Relaxed structures: Ca2AlGaTa2O10

In Ca2AlGaTa2O10, every Ta atom was replaced by Nb or Sb. Each began in the structure of Ca2AlGaTa2O10, and the atoms and the lattice relaxed within its symmetry.

Ca2AlGaNb2O10 (C2), relaxed in PBEsol:
{"group": "C2", "cell": {"a": 6.718, "b": 8.983, "c": 7.389, "beta": 114.39}, "sites": [["Al", "2a", 0, 0.3172, 0], ["Ca", "2a", 0, 0.6699, 0], ["Ca", "2b", 0, 0.3314, 0.5], ["Ga", "2b", 0, 0.6856, 0.5], ["Nb", "4c", 0.0008, 0.0015, 0.752], ["O", "2a", 0, 0.9264, 0], ["O", "2b", 0, 0.0717, 0.5], ["O", "4c", 0.1029, 0.2046, 0.8615], ["O", "4c", 0.1103, 0.7975, 0.3558], ["O", "4c", 0.1921, 0.5526, 0.6722], ["O", "4c", 0.1922, 0.4427, 0.162]]}

Ca2AlGaSb2O10 (C2), relaxed in PBEsol:
{"group": "C2", "cell": {"a": 6.719, "b": 9.036, "c": 7.307, "beta": 114.59}, "sites": [["Al", "2a", 0, 0.3154, 0], ["Ca", "2a", 0, 0.6656, 0], ["Ca", "2b", 0, 0.3351, 0.5], ["Ga", "2b", 0, 0.6873, 0.5], ["O", "2a", 0, 0.9177, 0], ["O", "2b", 0, 0.081, 0.5], ["O", "4c", 0.1047, 0.2035, 0.8609], ["O", "4c", 0.1114, 0.7988, 0.355], ["O", "4c", 0.1895, 0.5522, 0.6746], ["O", "4c", 0.1898, 0.4434, 0.1641], ["Sb", "4c", 0.0008, 0.0011, 0.752]]}
